Relaxed structures: Ta2C

In Ta2C, every Ta atom was replaced by Ti or Hf. Each began in the structure of Ta2C, and the atoms and the lattice relaxed within its symmetry.

Ta2C (P-3m1), relaxed in AM05 (Quantum ESPRESSO):
{"group": "P-3m1", "cell": {"a": 3.092, "c": 4.92}, "sites": [["C", "1a", 0, 0, 0], ["Ta", "2d", "1/3", "2/3", 0.253]]}

Ta2C (P-3m1), relaxed in vdW-DF3-opt2 (Quantum ESPRESSO):
{"group": "P-3m1", "cell": {"a": 3.106, "c": 4.936}, "sites": [["C", "1a", 0, 0, 0], ["Ta", "2d", "1/3", "2/3", 0.2541]]}

Ta2C (P-3m1), relaxed in SCAN (VASP):
{"group": "P-3m1", "cell": {"a": 3.096, "c": 4.912}, "sites": [["C", "1a", 0, 0, 0], ["Ta", "2d", "1/3", "2/3", 0.2541]]}

Ti2C (P-3m1), relaxed in vdW-DF3-opt2 (Quantum ESPRESSO):
{"group": "P-3m1", "cell": {"a": 3.045, "c": 4.881}, "sites": [["C", "1a", 0, 0, 0], ["Ti", "2d", "1/3", "2/3", 0.2385]]}

Ti2C (P-3m1), relaxed in SCAN (VASP):
{"group": "P-3m1", "cell": {"a": 3.054, "c": 4.883}, "sites": [["C", "1a", 0, 0, 0], ["Ti", "2d", "1/3", "2/3", 0.2387]]}

Hf2C (P-3m1), relaxed in AM05 (Quantum ESPRESSO):
{"group": "P-3m1", "cell": {"a": 3.251, "c": 5.279}, "sites": [["C", "1a", 0, 0, 0], ["Hf", "2d", "1/3", "2/3", 0.2372]]}

Hf2C (P-3m1), relaxed in vdW-DF3-opt2 (Quantum ESPRESSO):
{"group": "P-3m1", "cell": {"a": 3.258, "c": 5.274}, "sites": [["C", "1a", 0, 0, 0], ["Hf", "2d", "1/3", "2/3", 0.2394]]}

Hf2C (P-3m1), relaxed in SCAN (VASP):
{"group": "P-3m1", "cell": {"a": 3.254, "c": 5.266}, "sites": [["C", "1a", 0, 0, 0], ["Hf", "2d", "1/3", "2/3", 0.2368]]}

Hf2C (P-3m1), held on the lattice of Ta2C, relaxed in r2SCAN (our DFT code):
{"group": "P-3m1", "cell": {"a": 3.11, "c": 4.943}, "sites": [["C", "1a", 0, 0, 0], ["Hf", "2d", "1/3", "2/3", 0.2529]]}

Hf2C (P-3m1), held on the lattice of Ta2C, relaxed in PBEsol (our DFT code):
{"group": "P-3m1", "cell": {"a": 3.095, "c": 4.922}, "sites": [["C", "1a", 0, 0, 0], ["Hf", "2d", "1/3", "2/3", 0.2537]]}

Hf2C (P-3m1), held on the lattice of Ta2C, relaxed in AM05 (Quantum ESPRESSO):
{"group": "P-3m1", "cell": {"a": 3.092, "c": 4.92}, "sites": [["C", "1a", 0, 0, 0], ["Hf", "2d", "1/3", "2/3", 0.2534]]}

Hf2C (P-3m1), held on the lattice of Ta2C, relaxed in vdW-DF3-opt2 (Quantum ESPRESSO):
{"group": "P-3m1", "cell": {"a": 3.106, "c": 4.936}, "sites": [["C", "1a", 0, 0, 0], ["Hf", "2d", "1/3", "2/3", 0.2542]]}

Hf2C (P-3m1), held on the lattice of Ta2C, relaxed in SCAN (VASP):
{"group": "P-3m1", "cell": {"a": 3.096, "c": 4.913}, "sites": [["C", "1a", 0, 0, 0], ["Hf", "2d", "1/3", "2/3", 0.2528]]}

Hf2C (P-3m1), held on the lattice of Ta2C, relaxed in HSE06 (our DFT code):
{"group": "P-3m1", "cell": {"a": 3.105, "c": 4.938}, "sites": [["C", "1a", 0, 0, 0], ["Hf", "2d", "1/3", "2/3", 0.2516]]}
